BeZn5SSe5 (Pm)

BeZn5SSe5 was derived from MgZn5SSe5 (Pm; itself made from ZnSe by substitution) by replacing Mg by Be.

Method
r2SCAN: meta-GGA DFT (our DFT code), gave the structure
HSE06: hybrid DFT (VASP), at the r2SCAN geometry
PBEsol: plane-wave DFT (our DFT code), relaxed for itself

Computing times, on virtual CPUs of a shared AMD EPYC server
Method | k-points | One run
r2SCAN (our DFT code) | 4×6×3 | 1.8 min on 1 CPU
PBEsol (our DFT code) | 4×6×3 | 68 s on 1 CPU
HSE06 (VASP) | 2×3×2 | not given
DD-r2SCANH (VASP) | 2×3×2 | not given
One run is the wall time to compute the 12-atom cell from scratch, at fixed geometry with those k-points, plus any analysis of its bands, orbitals and charges, which differs between methods. One run of DD-r2SCANH (VASP) leaves out the run for its permittivity.

The formation energy's elemental references include the S8 molecule.

Properties
Property | r2SCAN | HSE06 | PBEsol
Band gap (eV) | 2.19 | 2.77 | 1.57
Formation energy (eV/atom) | −0.866 | n/a | −0.698
Volume per atom (Å³) | 21.25 | n/a | 20.87
Mean static permittivity | 9.1 | n/a | 9.8
Bulk modulus (GPa) | n/a | n/a | 69
Harmonic-mean electron mass (m_e) | 0.161 | n/a | 0.130

In r2SCAN the gap is direct; the valence edge is mainly Se p; the conduction edge is mainly Zn s and Se s.

Stability
At 0 K, r2SCAN finds no imaginary vibration at the zone centre.

Structure
data_BeZn5SSe5
_symmetry_space_group_name_H-M 'Pm'
_symmetry_Int_Tables_number 6
_cell_length_a 6.778
_cell_length_b 3.917
_cell_length_c 9.603
_cell_angle_alpha 90
_cell_angle_beta 90.22
_cell_angle_gamma 90
loop_
_atom_site_label
_atom_site_fract_x
_atom_site_fract_y
_atom_site_fract_z
Be1 0.8458 0.5 0.3364
S1 0.1473 0.5 0.4118
Zn1 0.9979 0 0.0055
Zn2 0.5047 0.5 0.0011
Zn3 0.3236 0 0.3399
Zn4 0.1607 0.5 0.6565
Zn5 0.6682 0 0.658
Se1 0.836 0.5 0.1014
Se2 0.3347 0 0.0867
Se3 0.9991 0 0.7519
Se4 0.6839 0 0.405
Se5 0.4981 0.5 0.7458